Trigonal Hf2Zr2C3P from first principles

Hf2Zr2C3P was derived from Hf2Zr2C3N (R-3m; itself made from Hf4C3N by substitution) by replacing N by P.

We optimised the atoms and lattice with plane-wave PBEsol in VASP, keeping the symmetry. For comparison we relaxed it with the machine-learned potential PET-MAD-S 1.6.

Computing times, on virtual CPUs of a shared server
Method | k-points | Work | Runs | Total CPU time
PBEsol (VASP) | 13×13×13 | 3 cells of 8 atoms, relaxed | 23 | 98 min
r2SCAN (VASP) | 13×13×13 | 3 cells of 8 atoms, fixed geometry | 11 | 1.8 h
PET-MAD-S 1.6 | n/a | 3 cells of 8 atoms, relaxed, some with phonons and elastic constants | 95 | 0.7 min
This crystal was computed as one of a series. A total includes any relaxation, mostly from another method's geometry, and further runs for band edges, spin states, other properties or references, whose cells and meshes can differ.

The formation energy's elemental references include diamond-cubic C and orthorhombic P. The density of states is a broadened average over interpolated bands, and can be 20% or more from the value at the Fermi level itself.

The crystal is trigonal (R-3m). Its primitive cell in extended XYZ format, in Å:
8
Lattice="-3.3547 0 0 1.6774 -2.9053 0 1.6774 0.9684 11.2808" pbc="T T T"
C 0 0 8.369
C 1.677 -0.968 5.64
C 0 -1.937 2.912
P 0 0 0
Zr 0 -1.937 6.944
Zr 0 0 4.337
Hf -1.677 -0.968 1.745
Hf 1.677 -0.968 9.536

At 0 K, PET-MAD-S 1.6 finds no imaginary vibration in a supercell of 32 atoms.

Property | Method and value
Formation energy (eV/atom) | PBEsol gives −1.070, PET-MAD-S 1.6 gives −1.190
Volume per atom (Å³) | PBEsol gives 13.74, PET-MAD-S 1.6 gives 14.10
Bulk modulus (GPa) | PET-MAD-S 1.6 gives 190
Density of states at E_F (states/eV per atom) | PBEsol gives 0.16

It has no band gap in PBEsol, and the states at the Fermi level are mainly Zr d and Hf d.